Relaxed structures: RuOCl2

The amount of Fe in a sheet of strained RuOCl2 was varied, by putting it in place of one Ru atom in cells of 36 and 16 atoms. In each cell the atoms relaxed at a fixed lattice.

A sheet of RuOCl2, under -1% of biaxial strain in its plane, relaxed in PBE (Quantum ESPRESSO):
4
Lattice="3.5318 0 0 0 3.6366 0 0 0 16.2067" pbc="T T F"
Cl 1.766 0 6.473
Ru 0 0 8.103
O 0 1.818 8.103
Cl 1.766 0 9.733

Fe substituting for Ru in a sheet of RuOCl2, under -1% of biaxial strain in its plane, 11.1% Fe, spin-polarized, relaxed in PBE (Quantum ESPRESSO):
36
Lattice="10.5954 0 0 0 10.9097 0 0 0 16.2067" pbc="T T F"
Cl 1.825 0 6.437
Cl 8.77 0 6.437
Cl 5.298 0 6.474
Cl 1.764 3.621 6.476
Cl 5.298 3.638 6.478
Cl 8.831 3.621 6.476
Cl 1.764 7.289 6.476
Cl 5.298 7.271 6.478
Cl 8.831 7.289 6.476
Fe 0 0 8.103
Ru 3.514 0 8.103
Ru 7.082 0 8.103
O 0 1.788 8.103
O 3.53 1.817 8.103
O 7.065 1.817 8.103
Ru 0 3.634 8.103
Ru 3.53 3.635 8.103
Ru 7.065 3.635 8.103
O 0 5.455 8.103
O 3.525 5.455 8.103
O 7.07 5.455 8.103
Ru 0 7.276 8.103
Ru 3.53 7.275 8.103
Ru 7.065 7.275 8.103
O 0 9.122 8.103
O 3.53 9.093 8.103
O 7.065 9.093 8.103
Cl 5.298 0 9.732
Cl 1.764 3.621 9.73
Cl 5.298 3.638 9.729
Cl 8.831 3.621 9.73
Cl 1.764 7.289 9.73
Cl 5.298 7.271 9.729
Cl 8.831 7.289 9.73
Cl 1.825 0 9.769
Cl 8.77 0 9.769

Fe substituting for Ru in a sheet of RuOCl2, under -1% of biaxial strain in its plane, 25% Fe, spin-polarized, relaxed in PBE (Quantum ESPRESSO):
16
Lattice="0 -7.2731 0 7.0636 3.6366 0 0 0 16.2067" pbc="T T F"
Cl 5.247 -3.637 6.441
Cl 1.817 0 6.441
Cl 1.763 -3.637 6.481
Cl 5.3 0 6.481
O 0 -5.48 8.103
Ru 0 -3.637 8.103
Ru 3.56 -3.637 8.103
O 0 -1.793 8.103
O 3.532 -1.818 8.103
Fe 0 0 8.103
Ru 3.504 0 8.103
O 3.532 1.818 8.103
Cl 1.763 -3.637 9.726
Cl 5.3 0 9.726
Cl 5.247 -3.637 9.766
Cl 1.817 0 9.766
